Relaxed structures: Ba3Ti2O7

Biaxial strain was applied to Ba3Ti2O7 in the (010) plane. Positive strain is tensile. Indices refer to the conventional cell of the ordered crystal (Imm2). On the tetragonal axes of the simpler crystal in which Ba and Ti aren't told apart, (010) is of the type {001}. The atoms and the rest of the lattice relaxed, so that the only stress is the imposed one.

Ba3Ti2O7 (Imm2), relaxed in r2SCAN (VASP):
{"group": "Imm2", "cell": {"a": 4.002, "b": 21.302, "c": 4.037}, "sites": [["Ba", "2b", 0, 0.5, 0.0796], ["Ba", "4d", 0, 0.3165, 0.0809], ["O", "2a", 0, 0, 0.0929], ["O", "4d", 0, 0.0945, 0.599], ["O", "4d", 0, 0.1862, 0.0923], ["O", "4d", 0, 0.4055, 0.5906], ["Ti", "4d", 0, 0.095, 0.0687]]}

Ba3Ti2O7 (Imm2), relaxed in PBEsol (VASP):
{"group": "Imm2", "cell": {"a": 3.976, "b": 21.122, "c": 4.001}, "sites": [["Ba", "2a", 0, 0, 0.0801], ["Ba", "4d", 0, 0.1835, 0.0814], ["O", "2b", 0, 0.5, 0.0928], ["O", "4d", 0, 0.0947, 0.5903], ["O", "4d", 0, 0.3129, 0.0923], ["O", "4d", 0, 0.4053, 0.5963], ["Ti", "4d", 0, 0.4047, 0.071]]}

Ba3Ti2O7 (Imm2), relaxed in SG4 (VASP):
{"group": "Imm2", "cell": {"a": 3.976, "b": 21.125, "c": 4.001}, "sites": [["Ba", "2b", 0, 0.5, 0.0804], ["Ba", "4d", 0, 0.3167, 0.0815], ["O", "2a", 0, 0, 0.0926], ["O", "4d", 0, 0.0947, 0.5961], ["O", "4d", 0, 0.1869, 0.0922], ["O", "4d", 0, 0.4054, 0.5901], ["Ti", "4d", 0, 0.0953, 0.0713]]}

Ba3Ti2O7 (Imm2), -1% biaxial strain in the (010) plane, relaxed in r2SCAN (VASP):
{"group": "Imm2", "cell": {"a": 3.961, "b": 21.467, "c": 3.999}, "sites": [["Ba", "2a", 0, 0, 0.0829], ["Ba", "4d", 0, 0.1837, 0.0834], ["O", "2b", 0, 0.5, 0.0892], ["O", "4d", 0, 0.0944, 0.5896], ["O", "4d", 0, 0.3141, 0.089], ["O", "4d", 0, 0.4055, 0.5928], ["Ti", "4d", 0, 0.4051, 0.0768]]}

Ba3Ti2O7 (Imm2), -2% biaxial strain in the (010) plane, relaxed in r2SCAN (VASP):
{"group": "Immm", "cell": {"a": 3.921, "b": 3.958, "c": 21.624}, "sites": [["Ba", "2d", 0, 0.5, 0], ["Ba", "4j", 0, 0.5, 0.1841], ["O", "2b", 0, 0.5, 0.5], ["O", "4i", 0, 0, 0.0944], ["O", "4i", 0, 0, 0.4055], ["O", "4j", 0, 0.5, 0.3142], ["Ti", "4j", 0, 0.5, 0.4051]]}

Ba3Ti2O7 (Imm2), -2% biaxial strain in the (010) plane, relaxed in PBEsol (VASP):
{"group": "Immm", "cell": {"a": 3.896, "b": 3.921, "c": 21.444}, "sites": [["Ba", "2d", 0, 0.5, 0], ["Ba", "4j", 0, 0.5, 0.1841], ["O", "2b", 0, 0.5, 0.5], ["O", "4i", 0, 0, 0.0945], ["O", "4i", 0, 0, 0.4054], ["O", "4j", 0, 0.5, 0.3134], ["Ti", "4j", 0, 0.5, 0.4048]]}

Ba3Ti2O7 (Imm2), -2% biaxial strain in the (010) plane, relaxed in SG4 (VASP):
{"group": "Immm", "cell": {"a": 3.897, "b": 3.921, "c": 21.447}, "sites": [["Ba", "2d", 0, 0.5, 0], ["Ba", "4j", 0, 0.5, 0.1838], ["O", "2b", 0, 0.5, 0.5], ["O", "4i", 0, 0, 0.0945], ["O", "4i", 0, 0, 0.4054], ["O", "4j", 0, 0.5, 0.3136], ["Ti", "4j", 0, 0.5, 0.4048]]}

Ba3Ti2O7 (Imm2), -3% biaxial strain in the (010) plane, relaxed in r2SCAN (VASP):
{"group": "Imm2", "cell": {"a": 3.881, "b": 21.799, "c": 3.918}, "sites": [["Ba", "2b", 0, 0.5, 0.0862], ["Ba", "4d", 0, 0.3156, 0.0862], ["O", "2a", 0, 0, 0.0863], ["O", "4d", 0, 0.0945, 0.5864], ["O", "4d", 0, 0.1856, 0.0863], ["O", "4d", 0, 0.4056, 0.5865], ["Ti", "4d", 0, 0.0948, 0.086]]}

Ba3Ti2O7 (Imm2), -3% biaxial strain in the (010) plane, relaxed in PBEsol (VASP):
{"group": "Imm2", "cell": {"a": 3.856, "b": 21.618, "c": 3.881}, "sites": [["Ba", "2b", 0, 0.5, 0.9138], ["Ba", "4d", 0, 0.3156, 0.9137], ["O", "2a", 0, 0, 0.9137], ["O", "4d", 0, 0.0946, 0.4136], ["O", "4d", 0, 0.1864, 0.9137], ["O", "4d", 0, 0.4055, 0.4136], ["Ti", "4d", 0, 0.0951, 0.9138]]}

Ba3Ti2O7 (Imm2), -3% biaxial strain in the (010) plane, relaxed in SG4 (VASP):
{"group": "Imm2", "cell": {"a": 3.857, "b": 21.62, "c": 3.881}, "sites": [["Ba", "2a", 0, 0, 0.0862], ["Ba", "4d", 0, 0.1841, 0.0862], ["O", "2b", 0, 0.5, 0.0863], ["O", "4d", 0, 0.0944, 0.5866], ["O", "4d", 0, 0.3138, 0.0863], ["O", "4d", 0, 0.4055, 0.5865], ["Ti", "4d", 0, 0.4049, 0.0859]]}

Ba3Ti2O7 (Imm2), -3% biaxial strain in the (010) plane, other dimensions held, relaxed in r2SCAN (VASP):
{"group": "Immm", "cell": {"a": 3.881, "b": 3.918, "c": 21.3}, "sites": [["Ba", "2c", 0, 0, 0.5], ["Ba", "4i", 0, 0, 0.3147], ["O", "2a", 0, 0, 0], ["O", "4i", 0, 0, 0.1873], ["O", "4j", 0, 0.5, 0.0949], ["O", "4j", 0, 0.5, 0.4052], ["Ti", "4i", 0, 0, 0.0953]]}

Ba3Ti2O7 (Imm2), -3% biaxial strain in the (010) plane, other dimensions held, relaxed in PBEsol (VASP):
{"group": "Immm", "cell": {"a": 3.856, "b": 3.881, "c": 21.122}, "sites": [["Ba", "2a", 0, 0, 0], ["Ba", "4i", 0, 0, 0.1852], ["O", "2c", 0, 0, 0.5], ["O", "4i", 0, 0, 0.312], ["O", "4j", 0, 0.5, 0.0949], ["O", "4j", 0, 0.5, 0.405], ["Ti", "4i", 0, 0, 0.4044]]}

Ba3Ti2O7 (Imm2), -3% biaxial strain in the (010) plane, other dimensions held, relaxed in SG4 (VASP):
{"group": "Immm", "cell": {"a": 3.857, "b": 3.881, "c": 21.125}, "sites": [["Ba", "2d", 0, 0.5, 0], ["Ba", "4j", 0, 0.5, 0.1851], ["O", "2b", 0, 0.5, 0.5], ["O", "4i", 0, 0, 0.0949], ["O", "4i", 0, 0, 0.405], ["O", "4j", 0, 0.5, 0.312], ["Ti", "4j", 0, 0.5, 0.4044]]}
